Relaxed structures: MnS2

A second layer was laid on a sheet of MnS2, in different stackings. The atoms and the in-plane lattice relaxed, and the threefold axis kept the layers from sliding.

A sheet of MnS2, spin-polarized, not the ground state, relaxed in PBE+D3(BJ):
3
Lattice="3.2851 0 0 -1.6425 2.845 0 0 0 15.8845" pbc="T T F"
S 1.643 0.948 6.602
Mn 0 0 7.942
S 0 1.897 9.282

A sheet of MnS2, two layers, parallel, S over Mn, spin-polarized, relaxed in PBE+D3(BJ):
6
Lattice="3.2834 0 0 -1.6417 2.8435 0 0 0 21.4977" pbc="T T F"
S 0 1.896 6.552
Mn 1.642 0.948 7.894
S 0 0 9.229
S 1.642 0.948 12.269
Mn 0 0 13.604
S 0 1.896 14.946

A sheet of MnS2, two layers, parallel, S over S, spin-polarized, relaxed in PBE+D3(BJ):
6
Lattice="3.2841 0 0 -1.6421 2.8441 0 0 0 22.1977" pbc="T T F"
S 0 1.896 6.692
Mn 1.642 0.948 8.034
S 0 0 9.369
S 0 0 12.829
Mn 0 1.896 14.164
S 1.642 0.948 15.505

A sheet of MnS2, two layers, turned 180°, S over Mn, spin-polarized, relaxed in PBE+D3(BJ):
6
Lattice="3.2895 0 0 -1.6447 2.8488 0 0 0 21.4977" pbc="T T F"
S 0 1.899 6.605
Mn 1.645 0.95 7.943
S 0 0 9.276
S 1.645 0.95 12.224
Mn 0 1.899 13.552
S 0 0 14.893

A sheet of MnS2, two layers, turned 180°, S over S, spin-polarized, relaxed in PBE+D3(BJ):
6
Lattice="3.2833 0 0 -1.6416 2.8434 0 0 0 22.1977" pbc="T T F"
S 0 1.896 6.682
Mn 1.642 0.948 8.024
S 0 0 9.36
S 0 0 12.838
Mn 1.642 0.948 14.173
S 0 1.896 15.516
